Relaxed structures: Pd6NiAg

One point defect at a time was put into Pd6NiAg: Pd vacancy (next to 4 Ag and 8 Pd); Ag-on-Pd antisite (next to 4 Ag and 8 Pd); Ni-on-Pd antisite (next to 2 Ag, 2 Ni and 8 Pd). The perfect cell has 32 atoms. Its lattice was held, and the atoms relaxed.

A neutral Pd vacancy (next to 4 Ag and 8 Pd) in Pd6NiAg (P4/mmm), 32-atom cell, spin-polarized, relaxed in PBEsol:
{"group": "I4/mmm", "cell": {"a": 7.716, "c": 15.406}, "sites": [["Ag", "8h", 0.2401, 0.2401, 0.5], ["Ni", "8f", 0.25, 0.25, 0.25], ["Pd", "2a", 0, 0, 0], ["Pd", "4c", 0, 0.5, 0], ["Pd", "4d", 0, 0.5, 0.25], ["Pd", "4e", 0, 0, 0.2476], ["Pd", "16n", 0, 0.2474, 0.3684], ["Pd", "16n", 0, 0.2515, 0.1283]]}

A neutral Ag-on-Pd antisite (next to 4 Ag and 8 Pd) in Pd6NiAg (P4/mmm), 32-atom cell, spin-polarized, relaxed in PBEsol:
{"group": "I4/mmm", "cell": {"a": 7.716, "c": 15.406}, "sites": [["Ag", "2b", 0, 0, 0.5], ["Ag", "8h", 0.2497, 0.2497, 0], ["Ni", "8f", 0.25, 0.25, 0.25], ["Pd", "2a", 0, 0, 0], ["Pd", "4c", 0, 0.5, 0], ["Pd", "4d", 0, 0.5, 0.25], ["Pd", "4e", 0, 0, 0.2496], ["Pd", "16n", 0, 0.2501, 0.1302], ["Pd", "16n", 0, 0.2507, 0.3686]]}

A neutral Ni-on-Pd antisite (next to 2 Ag, 2 Ni and 8 Pd) in Pd6NiAg (P4/mmm), 32-atom cell, spin-polarized, relaxed in PBEsol:
32
Lattice="0 7.7165 0 -7.7165 0 0 3.8582 3.8582 7.7028" pbc="T T T"
Ni -3.858 0.007 0.013
Ni 0 0.024 0.016
Pd -5.847 1.929 0.017
Pd -1.87 1.929 0.017
Ni 0 3.835 0.016
Ni -3.858 3.851 0.013
Pd -5.793 5.787 0.016
Pd -1.924 5.787 0.016
Pd -3.858 1.929 1.819
Ni 0 1.929 1.818
Pd -5.826 3.829 1.845
Pd -1.89 3.829 1.845
Pd -3.858 5.787 1.843
Pd -5.826 7.746 1.845
Pd -1.89 7.746 1.845
Pd 0 5.787 1.851
Pd -1.904 1.929 3.828
Pd 1.904 1.929 3.828
Ag -3.858 3.843 3.835
Ag 0 3.847 3.849
Pd -5.79 5.787 3.84
Pd -1.926 5.787 3.84
Ag -3.858 7.731 3.835
Ag 0 7.728 3.849
Pd -3.858 5.787 5.825
Pd -1.93 3.858 5.861
Pd 1.93 3.858 5.861
Pd 0 5.787 5.883
Pd -1.93 7.717 5.861
Pd 1.93 7.717 5.861
Pd -3.858 9.646 5.863
Pd 0 9.646 5.876
